Relaxed structures: TiNb2TaC4

The amount of Hf in TiNb2TaC4 was varied, by putting it in place of one Nb atom (site 1 of 2) in cells of 32 and 16 atoms. In each cell the atoms and the lattice relaxed.

Hf substituting for Nb (site 1 of 2) in TiNb2TaC4 (P2/m), 12.5% Hf, relaxed in r2SCAN (VASP):
{"group": "C2/m", "cell": {"a": 10.903, "b": 12.601, "c": 6.298, "beta": 125.25}, "sites": [["C", "4i", 0.2474, 0.5, 0.7444], ["C", "4i", 0.2492, 0, 0.7454], ["C", "8j", 0.0018, 0.126, 0.2562], ["C", "8j", 0.0025, 0.3754, 0.2543], ["C", "8j", 0.2484, 0.2499, 0.7443], ["Hf", "2a", 0, 0, 0], ["Nb", "2b", 0, 0.5, 0], ["Nb", "4g", 0, 0.2508, 0], ["Nb", "8j", 0.2483, 0.3745, 0.9989], ["Ta", "2c", 0, 0, 0.5], ["Ta", "2d", 0, 0.5, 0.5], ["Ta", "4h", 0, 0.2507, 0.5], ["Ti", "8j", 0.2485, 0.3745, 0.4984]]}

Hf substituting for Nb (site 1 of 2) in TiNb2TaC4 (P2/m), 12.5% Hf, relaxed in PBE (VASP):
{"group": "C2/m", "cell": {"a": 10.916, "b": 12.618, "c": 6.304, "beta": 125.26}, "sites": [["C", "4i", 0.2473, 0.5, 0.7443], ["C", "4i", 0.2494, 0, 0.7456], ["C", "8j", 0.0018, 0.1262, 0.256], ["C", "8j", 0.0024, 0.3755, 0.2537], ["C", "8j", 0.2487, 0.25, 0.7447], ["Hf", "2a", 0, 0, 0], ["Nb", "2b", 0, 0.5, 0], ["Nb", "4g", 0, 0.2508, 0], ["Nb", "8j", 0.2485, 0.3745, 0.9992], ["Ta", "2c", 0, 0, 0.5], ["Ta", "2d", 0, 0.5, 0.5], ["Ta", "4h", 0, 0.2509, 0.5], ["Ti", "8j", 0.2487, 0.3745, 0.4985]]}

Hf substituting for Nb (site 1 of 2) in TiNb2TaC4 (P2/m), 25% Hf, relaxed in r2SCAN (VASP):
16
Lattice="5.4667 3.1563 0.0033 5.4667 -3.1563 0.0033 -3.6445 0 -5.154" pbc="T T T"
C 2.734 -1.566 -3.832
C 0.006 0 -3.841
C 5.455 0 -3.828
C 2.734 1.566 -3.832
Ti 0.911 -1.578 -2.575
Ta -1.822 0 -2.577
Ta 3.644 0 -2.574
Ti 0.911 1.578 -2.575
C 4.555 -1.566 -1.315
C 1.834 0 -1.319
C 7.283 0 -1.307
C 4.555 1.566 -1.315
Nb 2.733 -1.578 0.002
Hf 0 0 0
Nb 5.467 0 0.003
Nb 2.733 1.578 0.002

Hf substituting for Nb (site 1 of 2) in TiNb2TaC4 (P2/m), 25% Hf, relaxed in PBE (VASP):
16
Lattice="5.474 3.1607 0.0034 5.474 -3.1607 0.0034 -3.6494 0 -5.1603" pbc="T T T"
C 2.737 -1.567 -3.838
C 0.008 0 -3.847
C 5.462 0 -3.833
C 2.737 1.567 -3.838
Ti 0.912 -1.58 -2.578
Ta -1.825 0 -2.58
Ta 3.649 0 -2.577
Ti 0.912 1.58 -2.578
C 4.562 -1.567 -1.316
C 1.837 0 -1.321
C 7.291 0 -1.307
C 4.562 1.567 -1.316
Nb 2.737 -1.58 0.002
Hf 0 0 0
Nb 5.474 0 0.003
Nb 2.737 1.58 0.002
